Computed properties of Rb4GaTaF12 (P-3m1)

This crystal was modelled from Rb4GaVF12 (P-3m1; itself made from Rb2GeF6 by substitution) by replacing V by Ta.

Our DFT code relaxed the cell in PBEsol, with our DFT code's soft PAW datasets, plane waves to 420 eV, Gaussian smearing of 0.02 eV. That geometry also served for the hybrid HSE06 (VASP). A copy was also relaxed with the machine-learned potential PET-MAD-S 1.6.

Property | Method and value
Band gap (eV) | PBEsol gives 4.28, HSE06 gives 6.19
Formation energy (eV/atom) | PBEsol gives −3.002, PET-MAD-S 1.6 gives −3.270
Volume per atom (Å³) | PBEsol gives 17.68, PET-MAD-S 1.6 gives 16.97
Mean static permittivity | PBEsol gives 7.0

In PBEsol the gap is direct; the valence edge is mainly F p; the conduction edge is mainly Ta d and F p.

At 0 K, PBEsol finds a vibration that is very soft or unstable.

The crystal is trigonal (P-3m1). Its primitive cell in POSCAR format:
Rb4GaTaF12
1.0
0 5.1557 2.9766
0 -5.1557 2.9766
10.3665 0 0
F Ta Ga Rb
12 1 1 4
Direct
0.8478 0.1522 0.3951
0.8478 0.6956 0.3951
0.3044 0.1522 0.3951
0.1526 0.8474 0.1048
0.1526 0.3052 0.1048
0.6948 0.8474 0.1048
0.8474 0.1526 0.8952
0.8474 0.6948 0.8952
0.3052 0.1526 0.8952
0.1522 0.8478 0.6049
0.1522 0.3044 0.6049
0.6956 0.8478 0.6049
0 0 0.5
0 0 0
0.3333 0.6667 0.2895
0.6667 0.3333 0.1007
0.3333 0.6667 0.8993
0.6667 0.3333 0.7105

Computing times, on virtual CPUs of a shared Intel Xeon (Granite Rapids) server
Method | k-points | One run
PBEsol (our DFT code) | 4×4×2 | 50 s on 1 CPU
r2SCAN (our DFT code) | 4×4×2 | 1.7 min on 2 CPUs
HSE06 (VASP) | 2×2×1 | not given
PET-MAD-S 1.6 | n/a | under 1 s on 1 CPU
One run is the wall time to compute the 18-atom cell from scratch, at fixed geometry with those k-points, plus any analysis of its bands, orbitals and charges, which differs between methods.